Monoclinic HfZrCoP from first principles

This crystal was derived from Zr2CoP (P21/m) by making a 1 + 1 superlattice of Zr and Hf (010) planes (on the ordered crystal's own axes).

We optimised the atoms and lattice with plane-wave PBE in VASP, keeping the symmetry. We then ran r2SCAN (Quantum ESPRESSO) on the result. For comparison we relaxed it with the machine-learned potential MACE-MPA-0.

Computing times, on virtual CPUs of a shared server
Method | k-points | One run
PBE (VASP) | 10×7×5 | not given
r2SCAN (Quantum ESPRESSO) | 10×7×5 | 6.3 min on 16 CPUs
MACE-MPA-0 | n/a | under 1 s on 1 CPU
One run is the wall time to compute the 8-atom cell from scratch, at fixed geometry with those k-points, plus any analysis of its bands, orbitals and charges, which differs between methods.

The density of states is a broadened average over interpolated bands, and can be 20% or more from the value at the Fermi level itself. The properties listed below are for a state with no moment on Co. The formation energy's elemental references include orthorhombic P.

The crystal is monoclinic (Pm). Its primitive cell in JSON:
{"lattice_angstrom": [[0.0, 0.0, -3.6187], [1.7993, -4.904, 0.0], [-7.399, -0.0239, 0.0]], "species": ["P", "P", "Co", "Co", "Hf", "Hf", "Zr", "Zr"], "fractional": [[0.75, 0.1398, 0.7892], [0.25, 0.8607, 0.2103], [0.75, 0.6451, 0.2904], [0.25, 0.3568, 0.7102], [0.75, 0.2263, 0.4364], [0.75, 0.7048, 0.9186], [0.25, 0.7737, 0.5648], [0.25, 0.2928, 0.0802]]}

Formation energy (eV/atom): PBE gives −0.948, MACE-MPA-0 gives −0.945
Volume per atom (Å³): PBE gives 16.43, MACE-MPA-0 gives 16.28
Bulk modulus (GPa): MACE-MPA-0 gives 139
Density of states within 0.4 eV of E_F (states/eV per atom): PBE gives 0.79, r2SCAN gives 0.72

It has no band gap in PBE, and the states at the Fermi level are mainly Co d, Zr d and Hf d.

At 0 K, MACE-MPA-0 finds no imaginary vibration in a supercell of 32 atoms.